Relaxed structures: TiMo2SiC4

One point defect at a time was put into TiMo2SiC4: C vacancy (next to 1 Mo and 3 Ti); Ti vacancy; O interstitial. The perfect cell has 32 atoms. Its lattice was held, and the atoms relaxed.

TiMo2SiC4 (P3m1), relaxed in r2SCAN+D3(BJ)-ATM:
{"group": "P3m1", "cell": {"a": 3.304, "c": 10.326}, "sites": [["C", "1a", 0, 0, 0.2591], ["C", "1b", "1/3", "2/3", 0.7668], ["C", "1c", "2/3", "1/3", 0.4968], ["C", "1c", "2/3", "1/3", 0.9941], ["Mo", "1b", "1/3", "2/3", 0.5722], ["Mo", "1c", "2/3", "1/3", 0.7956], ["Si", "1c", "2/3", "1/3", 0.3076], ["Ti", "1a", 0, 0, 0.0558]]}

A neutral C vacancy (next to 1 Mo and 3 Ti) in TiMo2SiC4 (P3m1), 32-atom cell, relaxed in r2SCAN (doubtful: the cell, or its vacuum, may be too small for this result):
{"group": "P3m1", "cell": {"a": 6.621, "c": 10.359}, "sites": [["C", "1a", 0, 0, 0.4467], ["C", "1b", "1/3", "2/3", 0.7427], ["C", "1c", "2/3", "1/3", 0.2192], ["C", "3d", 0.1653, 0.3305, 0.2151], ["C", "3d", 0.3378, 0.1689, 0.7476], ["C", "3d", 0.5017, 0.0033, 0.505], ["C", "3d", 0.5023, 0.0046, 0.0001], ["Mo", "1a", 0, 0, 0.235], ["Mo", "1c", "2/3", "1/3", 0.4226], ["Mo", "3d", 0.0001, 0.5001, 0.2086], ["Mo", "3d", 0.1747, 0.3494, 0.4228], ["Si", "1a", 0, 0, 0.7489], ["Si", "3d", 0.5005, 0.0009, 0.6948], ["Ti", "1b", "1/3", "2/3", 0.9442], ["Ti", "3d", 0.3221, 0.161, 0.9534]]}

A neutral C vacancy (next to 1 Mo and 3 Ti) in TiMo2SiC4 (P3m1), 32-atom cell, relaxed in PBEsol (doubtful: the cell, or its vacuum, may be too small for this result):
{"group": "P3m1", "cell": {"a": 6.606, "c": 10.246}, "sites": [["C", "1a", 0, 0, 0.4486], ["C", "1b", "1/3", "2/3", 0.7436], ["C", "1c", "2/3", "1/3", 0.219], ["C", "3d", 0.1651, 0.3302, 0.2144], ["C", "3d", 0.3374, 0.1687, 0.7485], ["C", "3d", 0.5018, 0.0037, 0.5041], ["C", "3d", 0.5026, 0.0052, 0], ["Mo", "1a", 0, 0, 0.2343], ["Mo", "1c", "2/3", "1/3", 0.4222], ["Mo", "3d", 0.0003, 0.5002, 0.2063], ["Mo", "3d", 0.1747, 0.3494, 0.4223], ["Si", "1a", 0, 0, 0.7469], ["Si", "3d", 0.5004, 0.0009, 0.6965], ["Ti", "1b", "1/3", "2/3", 0.9456], ["Ti", "3d", 0.3194, 0.1597, 0.9549]]}

A neutral C vacancy (next to 1 Mo and 3 Ti) in TiMo2SiC4 (P3m1), 32-atom cell, relaxed in r2SCAN+D3(BJ)-ATM (doubtful: the cell, or its vacuum, may be too small for this result):
{"group": "P3m1", "cell": {"a": 6.608, "c": 10.326}, "sites": [["C", "1a", 0, 0, 0.4472], ["C", "1b", "1/3", "2/3", 0.7427], ["C", "1c", "2/3", "1/3", 0.2191], ["C", "3d", 0.1652, 0.3304, 0.214], ["C", "3d", 0.3376, 0.1688, 0.7477], ["C", "3d", 0.5016, 0.0033, 0.5052], ["C", "3d", 0.5024, 0.0048, 0.9998], ["Mo", "1a", 0, 0, 0.2345], ["Mo", "1c", "2/3", "1/3", 0.4228], ["Mo", "3d", 0.0001, 0.5001, 0.2088], ["Mo", "3d", 0.1746, 0.3492, 0.4227], ["Si", "1a", 0, 0, 0.7485], ["Si", "3d", 0.5005, 0.001, 0.6952], ["Ti", "1b", "1/3", "2/3", 0.9444], ["Ti", "3d", 0.321, 0.1605, 0.954]]}

A neutral Ti vacancy in TiMo2SiC4 (P3m1), 32-atom cell, relaxed in r2SCAN:
{"group": "P3m1", "cell": {"a": 6.621, "c": 10.359}, "sites": [["C", "1a", 0, 0, 0.7331], ["C", "1b", "1/3", "2/3", 0.2453], ["C", "1c", "2/3", "1/3", 0.0065], ["C", "1c", "2/3", "1/3", 0.5057], ["C", "3d", 0.1668, 0.3337, 0.5065], ["C", "3d", 0.1717, 0.3434, 0.0047], ["C", "3d", 0.3303, 0.1652, 0.2394], ["C", "3d", 0.5001, 0.0002, 0.7408], ["Mo", "1b", "1/3", "2/3", 0.4336], ["Mo", "1c", "2/3", "1/3", 0.2021], ["Mo", "3d", 0.166, 0.3319, 0.1853], ["Mo", "3d", 0.3333, 0.1666, 0.4303], ["Si", "1c", "2/3", "1/3", 0.6944], ["Si", "3d", 0.1641, 0.3282, 0.6981], ["Ti", "3d", 0.501, 0.0019, 0.9422]]}

A neutral Ti vacancy in TiMo2SiC4 (P3m1), 32-atom cell, relaxed in PBEsol:
{"group": "P3m1", "cell": {"a": 6.606, "c": 10.246}, "sites": [["C", "1a", 0, 0, 0.0074], ["C", "1a", 0, 0, 0.5032], ["C", "1b", "1/3", "2/3", 0.7355], ["C", "1c", "2/3", "1/3", 0.2418], ["C", "3d", 0.1679, 0.3359, 0.236], ["C", "3d", 0.3328, 0.1664, 0.7414], ["C", "3d", 0.5001, 0.0003, 0.5064], ["C", "3d", 0.5034, 0.0068, 0.0034], ["Mo", "1a", 0, 0, 0.2038], ["Mo", "1c", "2/3", "1/3", 0.432], ["Mo", "3d", 0.0013, 0.5006, 0.1876], ["Mo", "3d", 0.1673, 0.3346, 0.429], ["Si", "1a", 0, 0, 0.695], ["Si", "3d", 0.0036, 0.5018, 0.7003], ["Ti", "3d", 0.3318, 0.1659, 0.9438]]}

A neutral Ti vacancy in TiMo2SiC4 (P3m1), 32-atom cell, relaxed in r2SCAN+D3(BJ)-ATM:
{"group": "P3m1", "cell": {"a": 6.608, "c": 10.326}, "sites": [["C", "1a", 0, 0, 0.734], ["C", "1b", "1/3", "2/3", 0.2451], ["C", "1c", "2/3", "1/3", 0.0065], ["C", "1c", "2/3", "1/3", 0.5057], ["C", "3d", 0.1669, 0.3337, 0.507], ["C", "3d", 0.171, 0.342, 0.0038], ["C", "3d", 0.3301, 0.1651, 0.2393], ["C", "3d", 0.5001, 0.0003, 0.7407], ["Mo", "1b", "1/3", "2/3", 0.4337], ["Mo", "1c", "2/3", "1/3", 0.2023], ["Mo", "3d", 0.1659, 0.3318, 0.1849], ["Mo", "3d", 0.333, 0.1665, 0.4304], ["Si", "1c", "2/3", "1/3", 0.6945], ["Si", "3d", 0.1641, 0.3282, 0.6986], ["Ti", "3d", 0.501, 0.002, 0.9421]]}

A neutral O interstitial in TiMo2SiC4 (P3m1), 32-atom cell, relaxed in r2SCAN:
33
Lattice="6.6207 0 0 -3.3103 5.7337 0 0 0 10.3588" pbc="T T T"
C -0.002 1.902 0.038
C 3.321 1.911 0.095
C 1.713 4.734 0.097
C -1.655 4.758 0.091
Mo -0.015 1.913 2.087
Mo 1.651 4.776 2.099
Mo 3.302 1.911 2.154
Mo -1.661 4.775 2.151
C 1.636 0.959 2.378
C 4.959 0.951 2.432
C -0.001 3.819 2.429
C 3.302 3.823 2.389
Mo 1.62 0.968 4.398
Mo 4.946 0.969 4.437
Mo -0.015 3.826 4.435
Mo 3.273 3.843 4.402
C -0.028 1.923 5.205
C 3.279 1.931 5.159
C -1.681 4.782 5.157
C 1.608 4.809 5.239
Si -0.032 1.921 7.144
Si 3.194 2.021 7.101
Si 1.899 4.653 7.089
Si -1.768 4.794 7.104
C 1.633 2.892 7.636
C -3.293 5.723 7.632
C 2.843 0.276 7.727
C 4.915 2.88 7.659
O 0.768 5.419 8.046
Ti 3.291 0.011 9.823
Ti 1.674 2.845 9.77
Ti 4.954 2.865 9.777
Ti -3.286 5.713 9.765

A neutral O interstitial in TiMo2SiC4 (P3m1), 32-atom cell, relaxed in PBEsol:
33
Lattice="6.6059 0 0 -3.303 5.7209 0 0 0 10.2455" pbc="T T T"
C -0.01 1.893 0.042
C 3.311 1.899 0.104
C -1.651 4.742 0.094
C 1.708 4.714 0.094
Mo -0.019 1.905 2.078
Mo 3.288 1.903 2.148
Mo -1.659 4.759 2.138
Mo 1.646 4.763 2.09
C 1.627 0.951 2.333
C 3.292 3.81 2.343
C 4.942 0.947 2.379
C -0.002 3.808 2.376
Mo 1.61 0.959 4.346
Mo 4.932 0.967 4.378
Mo -0.011 3.813 4.376
Mo 3.264 3.834 4.351
C -0.031 1.915 5.134
C 3.265 1.923 5.084
C -1.673 4.764 5.083
C 1.605 4.8 5.164
Si 3.163 2.033 7.026
Si 1.91 4.651 7.012
Si -1.742 4.759 7.037
Si -0.04 1.91 7.081
C 2.847 0.277 7.649
C 1.595 2.902 7.566
C 4.89 2.86 7.579
C -3.257 5.708 7.558
O 0.822 5.523 7.957
Ti 3.293 0.004 9.734
Ti 1.665 2.828 9.679
Ti 4.937 2.853 9.681
Ti -3.276 5.695 9.67

A neutral O interstitial in TiMo2SiC4 (P3m1), 32-atom cell, relaxed in r2SCAN+D3(BJ)-ATM:
33
Lattice="6.6081 0 0 -3.3041 5.7228 0 0 0 10.3262" pbc="T T T"
C -0.006 1.894 0.036
C 3.312 1.902 0.096
C -1.653 4.746 0.087
C 1.706 4.719 0.093
Mo -0.017 1.906 2.081
Mo -1.658 4.762 2.142
Mo 1.647 4.764 2.093
Mo 3.293 1.904 2.152
C 4.948 0.947 2.422
C 1.63 0.954 2.369
C -0.001 3.809 2.419
C 3.295 3.812 2.378
Mo 1.614 0.961 4.387
Mo 4.935 0.967 4.424
Mo -0.013 3.816 4.422
Mo 3.268 3.835 4.389
C 3.269 1.926 5.145
C -1.675 4.768 5.143
C -0.029 1.917 5.192
C 1.607 4.8 5.222
Si -0.036 1.914 7.125
Si 3.172 2.025 7.079
Si 1.9 4.653 7.068
Si -1.751 4.773 7.086
C 1.613 2.899 7.615
C 4.899 2.868 7.634
C -3.269 5.708 7.608
C 2.839 0.279 7.704
O 0.804 5.479 8.012
Ti 1.668 2.835 9.741
Ti 4.941 2.856 9.745
Ti -3.281 5.698 9.733
Ti 3.286 0.009 9.789
